Relaxed structures: ZrAu6Ag

One point defect at a time was put into ZrAu6Ag: Zr vacancy; Zr-on-Ag antisite; Au vacancy (next to 1 Ag, 8 Au and 3 Zr). The perfect cell has 32 atoms. Its lattice was held, and the atoms relaxed.

A neutral Zr vacancy in ZrAu6Ag (C2/m), 32-atom cell, relaxed in r2SCAN:
{"group": "C2/m", "cell": {"a": 16.876, "b": 8.329, "c": 9.201, "beta": 117.7}, "sites": [["Ag", "4f", 0.25, 0.25, 0.5], ["Ag", "4i", 0.2499, 0, 0], ["Au", "4i", 0.0612, 0, 0.753], ["Au", "4i", 0.0621, 0.5, 0.7516], ["Au", "4i", 0.123, 0.5, 0.5018], ["Au", "4i", 0.1249, 0, 0.4996], ["Au", "4i", 0.1849, 0, 0.2436], ["Au", "4i", 0.1854, 0.5, 0.2473], ["Au", "8j", 0.0609, 0.2433, 0.2442], ["Au", "8j", 0.1233, 0.2472, 0.0014], ["Au", "8j", 0.1878, 0.2491, 0.7475], ["Zr", "2b", 0, 0.5, 0], ["Zr", "4h", 0, 0.2466, 0.5]]}

A neutral Zr vacancy in ZrAu6Ag (C2/m), 32-atom cell, relaxed in PBEsol:
{"group": "C2/m", "cell": {"a": 16.637, "b": 8.232, "c": 9.138, "beta": 117.43}, "sites": [["Ag", "4f", 0.25, 0.25, 0.5], ["Ag", "4i", 0.2495, 0.5, 0.9999], ["Au", "4i", 0.0619, 0, 0.7535], ["Au", "4i", 0.0621, 0.5, 0.7511], ["Au", "4i", 0.1236, 0.5, 0.5008], ["Au", "4i", 0.125, 0, 0.4998], ["Au", "4i", 0.1858, 0, 0.2452], ["Au", "4i", 0.186, 0.5, 0.2481], ["Au", "8j", 0.0611, 0.2434, 0.2446], ["Au", "8j", 0.1233, 0.2468, 0.0014], ["Au", "8j", 0.1879, 0.2495, 0.7489], ["Zr", "2b", 0, 0.5, 0], ["Zr", "4h", 0, 0.2469, 0.5]]}

A neutral Zr-on-Ag antisite in ZrAu6Ag (C2/m), 32-atom cell, relaxed in r2SCAN:
{"group": "C2/m", "cell": {"a": 16.876, "b": 8.329, "c": 9.201, "beta": 117.7}, "sites": [["Ag", "2a", 0, 0, 0], ["Ag", "4h", 0, 0.2478, 0.5], ["Au", "4i", 0.0604, 0.5, 0.7496], ["Au", "4i", 0.0643, 0, 0.7519], ["Au", "4i", 0.1256, 0.5, 0.4999], ["Au", "4i", 0.1259, 0, 0.4985], ["Au", "4i", 0.1873, 0.5, 0.251], ["Au", "4i", 0.1877, 0, 0.249], ["Au", "8j", 0.0631, 0.2486, 0.2496], ["Au", "8j", 0.1243, 0.25, 0.9959], ["Au", "8j", 0.1886, 0.2502, 0.7505], ["Zr", "2b", 0, 0.5, 0], ["Zr", "4f", 0.25, 0.25, 0.5], ["Zr", "4i", 0.2455, 0.5, 0.9984]]}

A neutral Zr-on-Ag antisite in ZrAu6Ag (C2/m), 32-atom cell, relaxed in PBEsol:
{"group": "C2/m", "cell": {"a": 16.637, "b": 8.232, "c": 9.138, "beta": 117.43}, "sites": [["Ag", "2a", 0, 0, 0], ["Ag", "4h", 0, 0.2483, 0.5], ["Au", "4i", 0.0611, 0.5, 0.7499], ["Au", "4i", 0.0637, 0, 0.7514], ["Au", "4i", 0.1253, 0.5, 0.4994], ["Au", "4i", 0.1255, 0, 0.4989], ["Au", "4i", 0.1876, 0, 0.2497], ["Au", "4i", 0.1877, 0.5, 0.251], ["Au", "8j", 0.0628, 0.2488, 0.2495], ["Au", "8j", 0.1245, 0.2499, 0.9968], ["Au", "8j", 0.1884, 0.2504, 0.7503], ["Zr", "2b", 0, 0.5, 0], ["Zr", "4f", 0.25, 0.25, 0.5], ["Zr", "4i", 0.2465, 0.5, 0.9988]]}

A neutral Au vacancy (next to 1 Ag, 8 Au and 3 Zr) in ZrAu6Ag (C2/m), 32-atom cell, relaxed in r2SCAN:
31
Lattice="0 -8.3288 0 9.2006 0 0.0081 -3.9288 -4.1644 7.4674" pbc="T T T"
Zr 0.06 -4.164 0.019
Au 6.377 -8.329 0.913
Au 1.818 -6.235 0.92
Au 6.416 -4.164 0.909
Au 1.818 -2.094 0.92
Au 3.622 -4.164 1.739
Au 3.65 -8.329 1.886
Au -0.964 -6.245 1.856
Au -0.964 -2.084 1.856
Au 0.792 -8.329 2.802
Au 5.42 -6.239 2.811
Au 0.838 -4.164 2.799
Au 5.42 -2.089 2.811
Ag 2.635 -10.392 3.74
Ag 2.635 -6.266 3.74
Ag 7.236 -4.164 3.739
Ag -1.932 -8.329 3.787
Au -0.161 -10.398 4.697
Au 4.517 -8.329 4.698
Au -0.161 -6.26 4.697
Au 4.449 -4.164 4.667
Au -2.911 -10.371 5.638
Au 1.532 -8.329 5.629
Au -2.911 -6.286 5.638
Au 1.632 -4.164 5.608
Au 3.462 -10.387 6.534
Au 3.462 -6.27 6.534
Au -1.145 -4.164 6.551
Zr 0.626 -10.385 7.457
Zr 0.626 -6.272 7.457
Zr 5.265 -4.164 7.465

A neutral Au vacancy (next to 1 Ag, 8 Au and 3 Zr) in ZrAu6Ag (C2/m), 32-atom cell, relaxed in PBEsol:
31
Lattice="0 -8.2317 0 9.1378 0 0.0476 -3.8698 -4.1159 7.3634" pbc="T T T"
Zr 0.06 -4.116 0.014
Au 6.333 -8.232 0.927
Au 1.808 -6.165 0.922
Au 6.37 -4.116 0.927
Au 1.808 -2.066 0.922
Au -0.957 -6.172 1.835
Au 3.602 -4.116 1.77
Au -0.957 -2.059 1.835
Au 3.628 -8.232 1.878
Au 0.805 -8.232 2.778
Au 5.4 -6.17 2.805
Au 0.844 -4.116 2.768
Au 5.4 -2.062 2.805
Ag 2.633 -10.276 3.708
Ag -1.906 -8.232 3.729
Ag 2.633 -6.187 3.708
Ag -1.932 -4.116 3.682
Au -0.138 -10.276 4.632
Au -0.138 -6.188 4.632
Au 4.437 -4.116 4.629
Au 4.492 -8.232 4.655
Au 1.644 -4.116 5.546
Au -2.865 -10.253 5.556
Au 1.572 -8.232 5.559
Au -2.865 -6.211 5.556
Au 3.469 -10.271 6.475
Au 3.469 -6.192 6.475
Au -1.106 -4.116 6.468
Zr 0.651 -10.257 7.369
Zr 0.651 -6.206 7.369
Zr 5.264 -4.116 7.402
